Relaxed structures: Cd2ZnS2Te

Films of Cd2ZnS2Te were cut with (010) or (100) faces. Each has the bulk's composition, and bare surfaces. Indices refer to the conventional cell of the ordered crystal (Imm2). The in-plane lattice was held at the bulk's, and all atoms relaxed.

The (100) surface of Cd2ZnS2Te (Imm2), 8.3 Å film, relaxed in HSE06:
24
Lattice="4.2492 0 0 0 17.8997 0 0 0 19.2016" pbc="T T F"
Te 0 10.045 6.262
S 0 16.262 6.331
S 0 4.854 6.366
Cd 2.125 3.63 6.745
Cd 2.125 15.135 6.914
Zn 2.125 8.967 7.272
Zn 0 17.645 8.182
Te 2.125 1.335 8.305
Cd 0 11.806 8.442
Cd 0 5.979 8.612
S 2.125 13.274 8.582
S 2.125 7.415 8.96
S 0 16.364 10.242
S 0 4.324 10.62
Cd 2.125 14.929 10.59
Cd 2.125 2.856 10.76
Te 0 10.285 10.897
Zn 2.125 8.695 11.019
Zn 0 0.018 11.93
Cd 0 6.185 12.287
Cd 0 12.58 12.457
S 2.125 13.804 12.835
Te 2.125 1.095 12.939
S 2.125 7.313 12.871

The (100) surface of Cd2ZnS2Te (Imm2), 8.3 Å film, relaxed in PBEsol:
24
Lattice="4.2034 0 0 0 17.7025 0 0 0 19.2016" pbc="T T F"
Te 0 9.904 6.29
S 0 16.092 6.335
S 0 4.847 6.39
Cd 2.102 3.631 6.825
Cd 2.102 14.983 6.979
Zn 2.102 8.866 7.331
Zn 0 17.447 8.177
Te 2.102 1.313 8.308
Cd 0 11.643 8.456
Cd 0 5.909 8.644
S 2.102 13.101 8.591
S 2.102 7.33 9.003
S 0 16.182 10.199
S 0 4.25 10.611
Cd 2.102 14.76 10.557
Cd 2.102 2.792 10.745
Te 0 10.164 10.894
Zn 2.102 8.596 11.024
Zn 0 0.015 11.87
Cd 0 6.132 12.223
Cd 0 12.482 12.376
S 2.102 13.698 12.812
Te 2.102 1.053 12.912
S 2.102 7.24 12.866

The (100) surface of Cd2ZnS2Te (Imm2), 8.3 Å film, relaxed in r2SCAN:
24
Lattice="4.2428 0 0 0 17.8463 0 0 0 19.2016" pbc="T T F"
Te 0 9.974 6.276
S 0 16.216 6.329
S 0 4.883 6.365
Cd 2.121 3.659 6.779
Cd 2.121 15.098 6.949
Zn 2.121 8.931 7.303
Zn 0 17.595 8.167
Te 2.121 1.325 8.28
Cd 0 11.74 8.453
Cd 0 5.967 8.627
S 2.121 13.213 8.59
S 2.121 7.4 8.993
S 0 16.323 10.209
S 0 4.29 10.612
Cd 2.121 14.891 10.575
Cd 2.121 2.817 10.748
Te 0 10.248 10.921
Zn 2.121 8.672 11.035
Zn 0 0.008 11.898
Cd 0 6.175 12.253
Cd 0 12.582 12.423
S 2.121 13.806 12.837
Te 2.121 1.051 12.925
S 2.121 7.293 12.872
